Relaxed structures: Pd15AuIn4

One point defect at a time was put into Pd15AuIn4: Pd vacancy (site 1 of 6); In vacancy (site 1 of 2); Au-on-In antisite (site 2 of 2). The perfect cell has 40 atoms. Its lattice was held, and the atoms relaxed.

Pd15AuIn4 (P4/mmm), relaxed in r2SCAN:
{"group": "P4/mmm", "cell": {"a": 4.003, "c": 19.821}, "sites": [["Au", "1c", 0.5, 0.5, 0], ["In", "2h", 0.5, 0.5, 0.1984], ["In", "2h", 0.5, 0.5, 0.3997], ["Pd", "1a", 0, 0, 0], ["Pd", "2e", 0, 0.5, 0.5], ["Pd", "2g", 0, 0, 0.1979], ["Pd", "2g", 0, 0, 0.3989], ["Pd", "4i", 0, 0.5, 0.099], ["Pd", "4i", 0, 0.5, 0.2984]]}

Pd15AuIn4 (P4/mmm), relaxed in PBEsol:
{"group": "P4/mmm", "cell": {"a": 3.974, "c": 19.66}, "sites": [["Au", "1c", 0.5, 0.5, 0], ["In", "2h", 0.5, 0.5, 0.1983], ["In", "2h", 0.5, 0.5, 0.3996], ["Pd", "1a", 0, 0, 0], ["Pd", "2e", 0, 0.5, 0.5], ["Pd", "2g", 0, 0, 0.1975], ["Pd", "2g", 0, 0, 0.3987], ["Pd", "4i", 0, 0.5, 0.0984], ["Pd", "4i", 0, 0.5, 0.2982]]}

Pd15AuIn4 (P4/mmm), relaxed in r2SCAN+rVV10:
{"group": "P4/mmm", "cell": {"a": 3.984, "c": 19.728}, "sites": [["Au", "1c", 0.5, 0.5, 0], ["In", "2h", 0.5, 0.5, 0.1984], ["In", "2h", 0.5, 0.5, 0.3997], ["Pd", "1a", 0, 0, 0], ["Pd", "2e", 0, 0.5, 0.5], ["Pd", "2g", 0, 0, 0.1979], ["Pd", "2g", 0, 0, 0.3989], ["Pd", "4i", 0, 0.5, 0.0989], ["Pd", "4i", 0, 0.5, 0.2984]]}

A neutral Pd vacancy (site 1 of 6) in Pd15AuIn4 (P4/mmm), 40-atom cell, relaxed in r2SCAN:
{"group": "I4/mmm", "cell": {"a": 5.661, "c": 39.643}, "sites": [["Au", "4c", 0, 0.5, 0], ["In", "8g", 0, 0.5, 0.0985], ["In", "8g", 0, 0.5, 0.1996], ["Pd", "2b", 0, 0, 0.5], ["Pd", "4e", 0, 0, 0.0982], ["Pd", "4e", 0, 0, 0.199], ["Pd", "4e", 0, 0, 0.3007], ["Pd", "4e", 0, 0, 0.4023], ["Pd", "8f", 0.25, 0.25, 0.25], ["Pd", "16m", 0.2471, 0.2471, 0.0483], ["Pd", "16m", 0.2494, 0.2494, 0.3513]]}

A neutral Pd vacancy (site 1 of 6) in Pd15AuIn4 (P4/mmm), 40-atom cell, relaxed in PBEsol:
{"group": "I4/mmm", "cell": {"a": 5.62, "c": 39.319}, "sites": [["Au", "4c", 0, 0.5, 0], ["In", "8g", 0, 0.5, 0.0984], ["In", "8g", 0, 0.5, 0.1995], ["Pd", "2b", 0, 0, 0.5], ["Pd", "4e", 0, 0, 0.098], ["Pd", "4e", 0, 0, 0.1989], ["Pd", "4e", 0, 0, 0.3008], ["Pd", "4e", 0, 0, 0.4025], ["Pd", "8f", 0.25, 0.25, 0.25], ["Pd", "16m", 0.2471, 0.2471, 0.048], ["Pd", "16m", 0.2495, 0.2495, 0.3514]]}

A neutral Pd vacancy (site 1 of 6) in Pd15AuIn4 (P4/mmm), 40-atom cell, relaxed in r2SCAN+rVV10:
{"group": "I4/mmm", "cell": {"a": 5.634, "c": 39.456}, "sites": [["Au", "4c", 0, 0.5, 0], ["In", "8g", 0, 0.5, 0.0984], ["In", "8g", 0, 0.5, 0.1996], ["Pd", "2b", 0, 0, 0.5], ["Pd", "4e", 0, 0, 0.0982], ["Pd", "4e", 0, 0, 0.199], ["Pd", "4e", 0, 0, 0.3008], ["Pd", "4e", 0, 0, 0.4024], ["Pd", "8f", 0.25, 0.25, 0.25], ["Pd", "16m", 0.2469, 0.2469, 0.0482], ["Pd", "16m", 0.2494, 0.2494, 0.3514]]}

A neutral In vacancy (site 1 of 2) in Pd15AuIn4 (P4/mmm), 40-atom cell, relaxed in r2SCAN:
{"group": "I4mm", "cell": {"a": 5.661, "c": 39.643}, "sites": [["Au", "2a", 0, 0, 0.0015], ["Au", "2a", 0, 0, 0.502], ["In", "2a", 0, 0, 0.1983], ["In", "2a", 0, 0, 0.2995], ["In", "2a", 0, 0, 0.4012], ["In", "2a", 0, 0, 0.5994], ["In", "2a", 0, 0, 0.6972], ["In", "2a", 0, 0, 0.7995], ["In", "2a", 0, 0, 0.9013], ["Pd", "4b", 0, 0.5, 0.0021], ["Pd", "4b", 0, 0.5, 0.0992], ["Pd", "4b", 0, 0.5, 0.1977], ["Pd", "4b", 0, 0.5, 0.2998], ["Pd", "4b", 0, 0.5, 0.4016], ["Pd", "8c", 0.2463, 0.2463, 0.0517], ["Pd", "8c", 0.2468, 0.2468, 0.1472], ["Pd", "8c", 0.2497, 0.2497, 0.7486], ["Pd", "8c", 0.2498, 0.2498, 0.4518], ["Pd", "8c", 0.25, 0.25, 0.8507]]}

A neutral In vacancy (site 1 of 2) in Pd15AuIn4 (P4/mmm), 40-atom cell, relaxed in PBEsol:
{"group": "I4mm", "cell": {"a": 5.62, "c": 39.319}, "sites": [["Au", "2a", 0, 0, 0.0015], ["Au", "2a", 0, 0, 0.5021], ["In", "2a", 0, 0, 0.1982], ["In", "2a", 0, 0, 0.2995], ["In", "2a", 0, 0, 0.4013], ["In", "2a", 0, 0, 0.5992], ["In", "2a", 0, 0, 0.6971], ["In", "2a", 0, 0, 0.7995], ["In", "2a", 0, 0, 0.9014], ["Pd", "4b", 0, 0.5, 0.002], ["Pd", "4b", 0, 0.5, 0.099], ["Pd", "4b", 0, 0.5, 0.1976], ["Pd", "4b", 0, 0.5, 0.2999], ["Pd", "4b", 0, 0.5, 0.4018], ["Pd", "8c", 0.2459, 0.2459, 0.0515], ["Pd", "8c", 0.2464, 0.2464, 0.147], ["Pd", "8c", 0.2497, 0.2497, 0.7486], ["Pd", "8c", 0.2498, 0.2498, 0.4521], ["Pd", "8c", 0.25, 0.25, 0.3508]]}

A neutral In vacancy (site 1 of 2) in Pd15AuIn4 (P4/mmm), 40-atom cell, relaxed in r2SCAN+rVV10:
{"group": "I4mm", "cell": {"a": 5.634, "c": 39.456}, "sites": [["Au", "2a", 0, 0, 0.0014], ["Au", "2a", 0, 0, 0.5021], ["In", "2a", 0, 0, 0.1983], ["In", "2a", 0, 0, 0.2995], ["In", "2a", 0, 0, 0.4012], ["In", "2a", 0, 0, 0.5993], ["In", "2a", 0, 0, 0.6971], ["In", "2a", 0, 0, 0.7995], ["In", "2a", 0, 0, 0.9013], ["Pd", "4b", 0, 0.5, 0.0021], ["Pd", "4b", 0, 0.5, 0.0992], ["Pd", "4b", 0, 0.5, 0.1977], ["Pd", "4b", 0, 0.5, 0.2998], ["Pd", "4b", 0, 0.5, 0.4017], ["Pd", "8c", 0.2459, 0.2459, 0.0518], ["Pd", "8c", 0.2464, 0.2464, 0.1471], ["Pd", "8c", 0.2497, 0.2497, 0.7486], ["Pd", "8c", 0.2498, 0.2498, 0.4518], ["Pd", "8c", 0.25, 0.25, 0.8507]]}

A neutral Au-on-In antisite (site 2 of 2) in Pd15AuIn4 (P4/mmm), 40-atom cell, relaxed in r2SCAN:
{"group": "I4mm", "cell": {"a": 5.661, "c": 39.643}, "sites": [["Au", "2a", 0, 0, 0.0002], ["Au", "2a", 0, 0, 0.1996], ["Au", "2a", 0, 0, 0.5001], ["In", "2a", 0, 0, 0.0994], ["In", "2a", 0, 0, 0.2999], ["In", "2a", 0, 0, 0.4009], ["In", "2a", 0, 0, 0.5996], ["In", "2a", 0, 0, 0.6998], ["In", "2a", 0, 0, 0.7997], ["In", "2a", 0, 0, 0.9007], ["Pd", "4b", 0, 0.5, 0.0002], ["Pd", "4b", 0, 0.5, 0.0993], ["Pd", "4b", 0, 0.5, 0.1994], ["Pd", "4b", 0, 0.5, 0.3003], ["Pd", "4b", 0, 0.5, 0.4007], ["Pd", "8c", 0.2498, 0.2498, 0.6493], ["Pd", "8c", 0.2498, 0.2498, 0.7498], ["Pd", "8c", 0.2499, 0.2499, 0.3505], ["Pd", "8c", 0.2499, 0.2499, 0.5498], ["Pd", "8c", 0.2499, 0.2499, 0.9505]]}

A neutral Au-on-In antisite (site 2 of 2) in Pd15AuIn4 (P4/mmm), 40-atom cell, relaxed in PBEsol:
{"group": "I4mm", "cell": {"a": 5.62, "c": 39.319}, "sites": [["Au", "2a", 0, 0, 0.0002], ["Au", "2a", 0, 0, 0.1996], ["Au", "2a", 0, 0, 0.5001], ["In", "2a", 0, 0, 0.0994], ["In", "2a", 0, 0, 0.3], ["In", "2a", 0, 0, 0.4009], ["In", "2a", 0, 0, 0.5996], ["In", "2a", 0, 0, 0.6998], ["In", "2a", 0, 0, 0.7997], ["In", "2a", 0, 0, 0.9008], ["Pd", "4b", 0, 0.5, 0.0002], ["Pd", "4b", 0, 0.5, 0.0992], ["Pd", "4b", 0, 0.5, 0.1995], ["Pd", "4b", 0, 0.5, 0.3003], ["Pd", "4b", 0, 0.5, 0.4009], ["Pd", "8c", 0.2497, 0.2497, 0.2497], ["Pd", "8c", 0.2498, 0.2498, 0.1494], ["Pd", "8c", 0.2499, 0.2499, 0.5496], ["Pd", "8c", 0.25, 0.25, 0.3506], ["Pd", "8c", 0.25, 0.25, 0.9507]]}

A neutral Au-on-In antisite (site 2 of 2) in Pd15AuIn4 (P4/mmm), 40-atom cell, relaxed in r2SCAN+rVV10:
{"group": "I4mm", "cell": {"a": 5.634, "c": 39.456}, "sites": [["Au", "2a", 0, 0, 0.0002], ["Au", "2a", 0, 0, 0.1996], ["Au", "2a", 0, 0, 0.5001], ["In", "2a", 0, 0, 0.0994], ["In", "2a", 0, 0, 0.2999], ["In", "2a", 0, 0, 0.4009], ["In", "2a", 0, 0, 0.5996], ["In", "2a", 0, 0, 0.6998], ["In", "2a", 0, 0, 0.7997], ["In", "2a", 0, 0, 0.9007], ["Pd", "4b", 0, 0.5, 0.0002], ["Pd", "4b", 0, 0.5, 0.0993], ["Pd", "4b", 0, 0.5, 0.1995], ["Pd", "4b", 0, 0.5, 0.3003], ["Pd", "4b", 0, 0.5, 0.4007], ["Pd", "8c", 0.2498, 0.2498, 0.6494], ["Pd", "8c", 0.2499, 0.2499, 0.3505], ["Pd", "8c", 0.2499, 0.2499, 0.5498], ["Pd", "8c", 0.2499, 0.2499, 0.7498], ["Pd", "8c", 0.25, 0.25, 0.9505]]}
